Mg3Cu2In (P4/mmm)

This crystal was built from Mg3Pd2In (P4/mmm) by replacing Pd by Cu.

We optimised the atoms and lattice with plane-wave r2SCAN in our DFT code, keeping the symmetry. For comparison we relaxed it with PBEsol (our DFT code).

Computing times, on virtual CPUs of a shared AMD EPYC server
Method | k-points | One run
r2SCAN (our DFT code) | 13×13×4 | 49 s on 1 CPU
PBEsol (our DFT code) | 13×13×4 | 31 s on 1 CPU
r2SCAN+SOC (VASP) | 13×13×4 | not given
OFR2 (VASP) | 13×13×4 | not given
HSE06 (our DFT code) | 11×11×3 | 51 s on 4 CPUs
One run is the wall time to compute the 6-atom cell from scratch, at fixed geometry with those k-points, plus any analysis of its bands, orbitals and charges, which differs between methods.

The plasma energy is the unscreened one, from the bands' slopes on the Fermi surface, which was sampled on a fine grid of its own, and not on the k-mesh. It is not the plasmon's energy, which is shifted by transitions between bands. Among metals that have been measured, Drude fits to optical data mostly come within 10% of such values for simple and noble metals. They are up to about 40% lower for transition metals and their compounds, and lower still for strongly correlated ones. The mean over directions is a root mean square. The resistivity is only the part that phonons cause in a perfect, ordered crystal, by the Boltzmann equation with harmonic phonons and no thermal expansion. In tests, half of 74 compounds measured 1.1 to 2 times r2SCAN's value, or 1.2 to 2.1 times PBEsol's, in part from their defects. A quarter measured more, carbides often several times as much, and a few about a third less than was computed. The mean over directions is the inverse of the mean conductivity, and is near a polycrystal's value.

Method | Formation energy (eV/atom) | Volume per atom (Å³) | Resistivity from phonons at 300 K (mean over directions), in μΩ cm | Drude plasma energy (mean over directions), in eV
r2SCAN | −0.083 | 17.61 | 5.90 | 7.89
PBEsol | −0.077 | 17.45 | 5.89 | 7.94

It has no band gap in r2SCAN. It has none in HSE06 either.

At 0 K, r2SCAN finds no imaginary vibration in a supercell of 192 atoms.

The crystal is tetragonal (P4/mmm). Its primitive cell in POSCAR format:
Mg3Cu2In
1.0
3.1415 0 0
0 3.1415 0
0 0 10.7075
Mg Cu In
3 2 1
Direct
0 0 0
0 0 0.2902
0 0 0.7098
0.5 0.5 0.1411
0.5 0.5 0.8589
0.5 0.5 0.5